Relaxed structures: Mg2GeO4

In Mg2GeO4, one O atom in 32 was replaced by C or Si. All runs used one cell of 56 atoms, in which the atoms and the lattice relaxed.

C substituting for O in Mg2GeO4 (Fd-3m), 1 in 32, spin-polarized, relaxed in HSE06:
{"group": "R3m", "cell": {"a": 11.662, "c": 14.45}, "sites": [["C", "3a", 0, 0, 0.1194], ["Ge", "3a", 0, 0, 0.7484], ["Ge", "3a", 0, 0, 0.9892], ["Ge", "9b", 0.0019, 0.501, 0.7512], ["Ge", "9b", 0.1674, 0.3348, 0.3343], ["Mg", "3a", 0, 0, 0.3778], ["Mg", "9b", 0.0836, 0.1672, 0.5424], ["Mg", "9b", 0.1685, 0.337, 0.7073], ["Mg", "9b", 0.1699, 0.085, 0.2167], ["Mg", "18c", 0.0832, 0.4163, 0.5397], ["O", "3a", 0, 0, 0.6249], ["O", "9b", 0.0005, 0.5002, 0.1239], ["O", "9b", 0.0028, 0.5014, 0.6277], ["O", "9b", 0.0833, 0.1667, 0.7892], ["O", "9b", 0.084, 0.168, 0.2954], ["O", "9b", 0.1687, 0.0843, 0.9511], ["O", "9b", 0.1689, 0.0844, 0.4592], ["O", "18c", 0.0831, 0.4158, 0.2919], ["O", "18c", 0.0855, 0.4185, 0.7926]]}

C substituting for O in Mg2GeO4 (Fd-3m), 1 in 32, spin-polarized, relaxed in PBEsol:
{"group": "R3m", "cell": {"a": 11.687, "c": 14.486}, "sites": [["C", "3a", 0, 0, 0.1198], ["Ge", "3a", 0, 0, 0.7485], ["Ge", "3a", 0, 0, 0.9899], ["Ge", "9b", 0.0019, 0.501, 0.7511], ["Ge", "9b", 0.1674, 0.3349, 0.3343], ["Mg", "3a", 0, 0, 0.3778], ["Mg", "9b", 0.0836, 0.1672, 0.5424], ["Mg", "9b", 0.1686, 0.3373, 0.7072], ["Mg", "9b", 0.1696, 0.0848, 0.2166], ["Mg", "18c", 0.0832, 0.4164, 0.5398], ["O", "3a", 0, 0, 0.6245], ["O", "9b", 0.0005, 0.5002, 0.1244], ["O", "9b", 0.003, 0.5015, 0.6272], ["O", "9b", 0.0837, 0.1674, 0.2953], ["O", "9b", 0.0838, 0.1675, 0.7892], ["O", "9b", 0.1683, 0.0841, 0.4595], ["O", "9b", 0.1693, 0.0847, 0.9511], ["O", "18c", 0.0001, 0.2507, 0.625], ["O", "18c", 0.0861, 0.4184, 0.7927]]}

C substituting for O in Mg2GeO4 (Fd-3m), 1 in 32, spin-polarized, relaxed in r2SCAN:
{"group": "R3m", "cell": {"a": 11.663, "c": 14.45}, "sites": [["C", "3a", 0, 0, 0.1197], ["Ge", "3a", 0, 0, 0.7485], ["Ge", "3a", 0, 0, 0.9896], ["Ge", "9b", 0.0019, 0.5009, 0.7511], ["Ge", "9b", 0.1674, 0.3348, 0.3343], ["Mg", "3a", 0, 0, 0.3777], ["Mg", "9b", 0.0836, 0.1672, 0.5423], ["Mg", "9b", 0.1685, 0.337, 0.7072], ["Mg", "9b", 0.1698, 0.0849, 0.2166], ["Mg", "18c", 0.0832, 0.4163, 0.5398], ["O", "3a", 0, 0, 0.6248], ["O", "9b", 0.0005, 0.5002, 0.1241], ["O", "9b", 0.0028, 0.5014, 0.6275], ["O", "9b", 0.0835, 0.167, 0.7892], ["O", "9b", 0.0839, 0.1678, 0.2954], ["O", "9b", 0.1685, 0.0843, 0.4593], ["O", "9b", 0.1689, 0.0845, 0.9512], ["O", "18c", 0.0829, 0.416, 0.2918], ["O", "18c", 0.0856, 0.4184, 0.7926]]}

C substituting for O in Mg2GeO4 (Fd-3m), 1 in 32, spin-polarized, relaxed in r2SCAN+rVV10:
{"group": "R3m", "cell": {"a": 11.637, "c": 14.418}, "sites": [["C", "3a", 0, 0, 0.1197], ["Ge", "3a", 0, 0, 0.7485], ["Ge", "3a", 0, 0, 0.9896], ["Ge", "9b", 0.0019, 0.5009, 0.7511], ["Ge", "9b", 0.1674, 0.3349, 0.3343], ["Mg", "3a", 0, 0, 0.3777], ["Mg", "9b", 0.0836, 0.1672, 0.5423], ["Mg", "9b", 0.1685, 0.337, 0.7072], ["Mg", "9b", 0.1698, 0.0849, 0.2165], ["Mg", "18c", 0.0832, 0.4163, 0.5398], ["O", "3a", 0, 0, 0.6247], ["O", "9b", 0.0005, 0.5002, 0.1242], ["O", "9b", 0.0029, 0.5015, 0.6273], ["O", "9b", 0.0836, 0.1672, 0.7893], ["O", "9b", 0.0838, 0.1676, 0.2953], ["O", "9b", 0.1684, 0.0842, 0.4594], ["O", "9b", 0.1691, 0.0845, 0.9512], ["O", "18c", 0.0828, 0.416, 0.2917], ["O", "18c", 0.0857, 0.4183, 0.7927]]}

Si substituting for O in Mg2GeO4 (Fd-3m), 1 in 32, spin-polarized, relaxed in HSE06:
{"group": "R3m", "cell": {"a": 11.718, "c": 14.711}, "sites": [["Ge", "3a", 0, 0, 0.7454], ["Ge", "3a", 0, 0, 0.9704], ["Ge", "9b", 0.0041, 0.5021, 0.7536], ["Ge", "9b", 0.1685, 0.337, 0.3353], ["Mg", "3a", 0, 0, 0.3813], ["Mg", "9b", 0.0838, 0.1675, 0.5428], ["Mg", "9b", 0.1703, 0.3405, 0.7061], ["Mg", "9b", 0.1784, 0.0892, 0.2295], ["Mg", "18c", 0.0833, 0.4148, 0.5364], ["O", "3a", 0, 0, 0.6238], ["O", "9b", 0.0012, 0.5006, 0.1226], ["O", "9b", 0.0089, 0.5045, 0.6317], ["O", "9b", 0.0832, 0.1663, 0.7863], ["O", "9b", 0.0847, 0.1694, 0.2998], ["O", "9b", 0.1702, 0.0851, 0.4603], ["O", "9b", 0.1723, 0.0861, 0.9416], ["O", "18c", 0.083, 0.4157, 0.2918], ["O", "18c", 0.0841, 0.4162, 0.7939], ["Si", "3a", 0, 0, 0.1174]]}

Si substituting for O in Mg2GeO4 (Fd-3m), 1 in 32, spin-polarized, relaxed in PBEsol:
{"group": "R3m", "cell": {"a": 11.741, "c": 14.75}, "sites": [["Ge", "3a", 0, 0, 0.7455], ["Ge", "3a", 0, 0, 0.9701], ["Ge", "9b", 0.0046, 0.5023, 0.7535], ["Ge", "9b", 0.1685, 0.337, 0.3353], ["Mg", "3a", 0, 0, 0.3813], ["Mg", "9b", 0.0838, 0.1677, 0.5428], ["Mg", "9b", 0.1705, 0.3409, 0.7059], ["Mg", "9b", 0.1784, 0.0892, 0.2295], ["Mg", "18c", 0.0831, 0.4149, 0.5365], ["O", "3a", 0, 0, 0.6234], ["O", "9b", 0.0014, 0.5007, 0.1231], ["O", "9b", 0.0098, 0.5049, 0.6311], ["O", "9b", 0.0836, 0.1672, 0.7865], ["O", "9b", 0.0843, 0.1686, 0.2996], ["O", "9b", 0.1699, 0.085, 0.4605], ["O", "9b", 0.1734, 0.0867, 0.9417], ["O", "18c", 0, 0.251, 0.625], ["O", "18c", 0.0857, 0.4168, 0.7943], ["Si", "3a", 0, 0, 0.117]]}

Si substituting for O in Mg2GeO4 (Fd-3m), 1 in 32, spin-polarized, relaxed in r2SCAN:
{"group": "R3m", "cell": {"a": 11.721, "c": 14.708}, "sites": [["Ge", "3a", 0, 0, 0.7455], ["Ge", "3a", 0, 0, 0.9706], ["Ge", "9b", 0.004, 0.502, 0.7535], ["Ge", "9b", 0.1685, 0.337, 0.3353], ["Mg", "3a", 0, 0, 0.3811], ["Mg", "9b", 0.0838, 0.1676, 0.5427], ["Mg", "9b", 0.1702, 0.3404, 0.7061], ["Mg", "9b", 0.1783, 0.0891, 0.2291], ["Mg", "18c", 0.0832, 0.4149, 0.5366], ["O", "3a", 0, 0, 0.6236], ["O", "9b", 0.0012, 0.5006, 0.1229], ["O", "9b", 0.0091, 0.5045, 0.6313], ["O", "9b", 0.0834, 0.1667, 0.7865], ["O", "9b", 0.0846, 0.1692, 0.2997], ["O", "9b", 0.1699, 0.0849, 0.4603], ["O", "9b", 0.1727, 0.0864, 0.9418], ["O", "18c", 0.0828, 0.4158, 0.2917], ["O", "18c", 0.0843, 0.4161, 0.794], ["Si", "3a", 0, 0, 0.1172]]}

Si substituting for O in Mg2GeO4 (Fd-3m), 1 in 32, spin-polarized, relaxed in r2SCAN+rVV10:
{"group": "R3m", "cell": {"a": 11.693, "c": 14.673}, "sites": [["Ge", "3a", 0, 0, 0.7455], ["Ge", "3a", 0, 0, 0.9704], ["Ge", "9b", 0.0041, 0.5021, 0.7535], ["Ge", "9b", 0.1685, 0.337, 0.3353], ["Mg", "3a", 0, 0, 0.3811], ["Mg", "9b", 0.0838, 0.1676, 0.5427], ["Mg", "9b", 0.1702, 0.3405, 0.706], ["Mg", "9b", 0.1784, 0.0892, 0.229], ["Mg", "18c", 0.0831, 0.4149, 0.5367], ["O", "3a", 0, 0, 0.6235], ["O", "9b", 0.0013, 0.5006, 0.123], ["O", "9b", 0.0094, 0.5047, 0.6312], ["O", "9b", 0.0835, 0.1669, 0.7865], ["O", "9b", 0.0845, 0.169, 0.2997], ["O", "9b", 0.1698, 0.0849, 0.4604], ["O", "9b", 0.1729, 0.0865, 0.9418], ["O", "18c", 0.0827, 0.4158, 0.2917], ["O", "18c", 0.0845, 0.4161, 0.7941], ["Si", "3a", 0, 0, 0.1171]]}
